Relaxed structures: WMoS4

Biaxial strain was applied to WMoS4 in the (0001) plane. Positive strain is tensile. The atoms and the rest of the lattice relaxed, so that the only stress is the imposed one.

WMoS4 (R3m), -2.4% biaxial strain in the (0001) plane, relaxed in PBE+D3(BJ) (VASP):
{"group": "R3m", "cell": {"a": 3.079, "c": 36.526}, "sites": [["Mo", "3a", 0, 0, 0.9998], ["S", "3a", 0, 0, 0.2896], ["S", "3a", 0, 0, 0.3766], ["S", "3a", 0, 0, 0.7891], ["S", "3a", 0, 0, 0.8768], ["W", "3a", 0, 0, 0.4996]]}

WMoS4 (R3m), -1.2% biaxial strain in the (0001) plane, relaxed in PBE+D3(BJ) (VASP):
{"group": "R3m", "cell": {"a": 3.117, "c": 36.295}, "sites": [["Mo", "3a", 0, 0, 0.0003], ["S", "3a", 0, 0, 0.1233], ["S", "3a", 0, 0, 0.2108], ["S", "3a", 0, 0, 0.6236], ["S", "3a", 0, 0, 0.7104], ["W", "3a", 0, 0, 0.5004]]}

WMoS4 (R3m), +1.2% biaxial strain in the (0001) plane, relaxed in PBE+D3(BJ) (VASP):
{"group": "R3m", "cell": {"a": 3.193, "c": 35.847}, "sites": [["Mo", "3a", 0, 0, 0.0003], ["S", "3a", 0, 0, 0.1235], ["S", "3a", 0, 0, 0.2106], ["S", "3a", 0, 0, 0.6238], ["S", "3a", 0, 0, 0.7102], ["W", "3a", 0, 0, 0.5004]]}

WMoS4 (R3m), +2.4% biaxial strain in the (0001) plane, relaxed in PBE+D3(BJ) (VASP):
{"group": "R3m", "cell": {"a": 3.231, "c": 35.636}, "sites": [["Mo", "3a", 0, 0, 0.9997], ["S", "3a", 0, 0, 0.2899], ["S", "3a", 0, 0, 0.3762], ["S", "3a", 0, 0, 0.7895], ["S", "3a", 0, 0, 0.8764], ["W", "3a", 0, 0, 0.4996]]}

WMoS4 (R3m), +2.4% biaxial strain in the (0001) plane, other dimensions held, relaxed in PBE+D3(BJ) (VASP):
{"group": "R3m", "cell": {"a": 3.231, "c": 36.072}, "sites": [["Mo", "3a", 0, 0, 0.9997], ["S", "3a", 0, 0, 0.2904], ["S", "3a", 0, 0, 0.3757], ["S", "3a", 0, 0, 0.79], ["S", "3a", 0, 0, 0.8759], ["W", "3a", 0, 0, 0.4996]]}
